Magnetic moments of Cs3MgNi2F9 (P63/mmc)

The starting structure is that of RbMgF3 (P63/mmc), with the Mg on one of its sites replaced by Ni, and Rb replaced by Cs.

VASP relaxed the atoms and the lattice in PBE+U, with PBE PAW potentials (F, Mg, Ni_pv, Cs_sv), a 520 eV cutoff, Gaussian smearing of 0.05 eV, U = 6.2 eV on Ni d and 4×4×2 k-points along the computed cell's own vectors. r2SCAN was run once at that geometry, with no U, from the same starting spins. The spins are collinear and spin–orbit coupling is left out, so no moment has an orbital part. An atom's moment is the part within a sphere round it, so the atoms' moments needn't add up to the cell's. In a test, such moments on V to Ni lay typically 0.2 to 0.4 μB from measured ordered moments. In a test, a search of spin orders like the one below ended with antiparallel spins for three in four known antiferromagnets, and with parallel ones for seven in eight ferromagnets.

Computing times, on virtual CPUs of a shared server
Method | k-points | Work | Runs | Total CPU time
PBE+U (VASP) | 4×4×2 | 1 cell of 30 atoms, relaxed | 4 | 2.9 h
r2SCAN (VASP) | 4×4×2 | 1 cell of 30 atoms, fixed geometry | 1 | 1.8 h
A total includes any relaxation, mostly from another method's geometry, and further runs for band edges, spin states, other properties or references, whose cells and meshes can differ.

The PBE+U formation energy is against the pure elements, each relaxed by the same method but with no U on Ni. It includes the fitted corrections of Wang et al. (2021) that the Materials Project uses: −0.462 eV for each F and −2.541 eV for each Ni. In a test on known compounds, such values lay typically 0.05 eV per atom from measured enthalpies, and over 0.18 in one case of ten. It doesn't show whether the crystal is stable against other compounds.

The crystal is hexagonal, P63/mmc (No. 194), with a = 6.112 Å, c = 14.737 Å. These and the sites are of the conventional cell, and the computed one has 30 atoms.

Element | Site | Position | Spin moment in PBE+U (μB) | Spin moment in r2SCAN (μB)
F | 6h | 0.5255, 0.0509, 1/4 | 0.05 | 0.08
F | 12k | 0.3309, 0.1654, 0.0783 | 0.02 | 0.03
Mg | 2a | 0, 0, 0 | 0.00 | 0.01
Ni | 4f | 2/3, 1/3, 0.1534 | 1.84 | 1.76
Cs | 2b | 0, 0, 1/4 | 0.00 | 0.00
Cs | 4f | 1/3, 2/3, 0.0962 | 0.00 | 0.00

Net spin moment of the 30-atom cell: PBE+U gives 8.00 μB, r2SCAN gives 8.00 μB
Formation energy: PBE+U gives −2.905 eV/atom
Volume: PBE+U gives 15.89 Å³ per atom

In PBE+U the state given has parallel spins, and a gap at the computed k-points. Its spins started with sizes of 3 μB on Ni. The crystal was first relaxed from a start with parallel spins, and two other patterns of signs were then tried at that geometry. The first state is the one given. The nearest other had antiparallel spins that cancel, and lay within 1 meV per atom of Ni of it, above or below. So small a difference leaves the true order open. The relaxation kept the symmetry of the atoms and their starting spins. Any distortions of under 0.02 Å were then averaged out.